LaSiNbO6 (P-31c)

This crystal was modelled from LaTiNbO6 (P-31c) by replacing Ti by Si.

The geometry is from HSE06 (our DFT code, 420 eV cutoff) under symmetry constraints. Values from r2SCAN (our DFT code), the machine-learned potential SevenNet-l3i5 and TM (VASP) follow a separate relaxation.

Computing times, on virtual CPUs of a shared AMD EPYC server
Method | k-points | One run
HSE06 (our DFT code) | 5×5×2 | 55 s on 2 CPUs
r2SCAN (our DFT code) | 5×5×2 | 24 s on 1 CPU
TM (VASP) | 5×5×2 | not given
MS2 (GPAW) | 5×5×2 | not given
DD-PBE0 (VASP) | 3×3×1 | not given
SevenNet-l3i5 | n/a | under 1 s on 1 CPU
PBEsol+DMFT (w2dynamics) | 8×8×4 | not given
One run is the wall time to compute the 18-atom cell from scratch, at fixed geometry with those k-points, plus any analysis of its bands, orbitals and charges, which differs between methods. One run of DD-PBE0 (VASP) leaves out the run for its permittivity. DMFT's k-points and times are for primitive cells, which can have fewer atoms, and one run covers its bands and all the iterations of its loop.

TM is Tao and Mo's meta-GGA, which comes from an expansion of the density matrix. TM typically makes a semiconductor's gap 1.0 eV too narrow.

Property | HSE06 | r2SCAN | SevenNet-l3i5 | TM
Band gap (eV) | 4.80 | 3.61 | n/a | 3.21
Formation energy (eV/atom) | −3.047 | −3.176 | −2.871 | −3.031
Volume per atom (Å³) | 12.51 | 12.60 | 12.93 | 12.59
Bulk modulus (GPa) | 168 | 165 | 152 | n/a
Harmonic-mean electron mass (m_e) | 1.350 | 1.442 | n/a | 1.380
Harmonic-mean hole mass (m_e) | 1.11 | n/a | n/a | n/a
Shear modulus (GPa) | 67 | 64 | 59 | n/a
Debye temperature from elasticity (K) | 514 | 502 | 484 | n/a
Highest TO phonon at Γ (cm⁻¹) | n/a | n/a | 730 | n/a

In HSE06 the gap is direct. Dynamical mean-field theory (PBEsol+DMFT in w2dynamics; U = 3.1 eV and J = 0.48 eV on Nb d; a static U of 8 eV on O p; no 4f states) describes the paramagnet at 600 K. Such results depend on U and J, and a gap is typically 0.6 eV off. The paramagnet is an insulator, whose states are 1% Nb d just below the gap and 78% just above. It has a gap of about 4.6 eV and no large unscreened d moment.

At 0 K, PBEsol in our DFT code finds no imaginary vibration at the zone centre, though SevenNet-l3i5 finds it unstable, with imaginary vibration in a supercell of 72 atoms (down to 30i cm⁻¹).

Trigonal, P-31c (No. 163), with a = 5.025 Å, c = 10.300 Å
O 12i (0.0262, 0.3925, 0.1497)
Si 2c (1/3, 2/3, 1/4)
Nb 2d (2/3, 1/3, 1/4)
La 2b (0, 0, 0)

La has 6 O at 2.45 Å; Nb has 6 O at 1.97 Å; Si has 6 O at 1.79 Å.